Tetragonal TaV7W2Cr2 from first principles

This crystal was modelled from Ta4WCr (P4/mmm) by replacing 87.5% of the Ta by V in an ordered pattern.

Structure relaxed by PBEsol in a DFT program. Relaxed separately: the hybrid HSE06, the machine-learned potential SevenNet-0 and r2SCAN.

Computing times, on virtual CPUs of a shared AMD EPYC server
Method | k-points | One run
PBEsol | 7×7×7 | 76 s on 1 CPU
r2SCAN | 7×7×7 | 76 s on 1 CPU
HSE06 | 7×7×7 | 70 s on 12 CPUs
SevenNet-0 | n/a | under 1 s on 1 CPU
One run is the wall time to compute the 12-atom cell from scratch, at fixed geometry with those k-points, plus any analysis of its bands, orbitals and charges, which differs between methods.

PBEsol: This metal's shear constants change too much with the k-mesh or smearing to give. The properties listed below are for a state with no moment on Cr. HSE06 tends to make a metal's bands too wide and its moments too large, so a GGA is often nearer to measurement. The density of states is a broadened average over interpolated bands, and can be 20% or more from the value at the Fermi level itself.

The crystal is tetragonal (I4mm). Its primitive cell in POSCAR format:
TaV7W2Cr2
1.0
-2.9975 2.9975 0
-2.9975 -2.9975 0
2.9975 0 8.9915
Cr V Ta W
2 7 1 2
Direct
0.2464 0.7464 0.4928
0.7464 0.2464 0.4928
0.1707 0.1707 0.3414
0.6694 0.6694 0.3388
0.3287 0.3287 0.6574
0.0865 0.5865 0.173
0.5865 0.0865 0.173
0.4169 0.9169 0.8338
0.9169 0.4169 0.8338
0.8288 0.8288 0.6576
0.0015 0.0015 0.0031
0.5012 0.5012 0.0025

At 0 K, SevenNet-0 finds it unstable against strain. Its PBEsol energy of mixing from Ta4WCr and V4WCr in the P4/mmm structure is +14 meV/atom.

Property | PBEsol | HSE06 | SevenNet-0 | r2SCAN
Formation energy (eV/atom) | −0.029 | 0.141 | −0.140 | 0.017
Volume per atom (Å³) | 13.47 | 13.59 | 13.85 | 13.74
Density of states within 0.4 eV of E_F (states/eV per atom) | 1.18 | 0.95 | n/a | 1.17

It has no band gap in PBEsol. It has none in HSE06 either.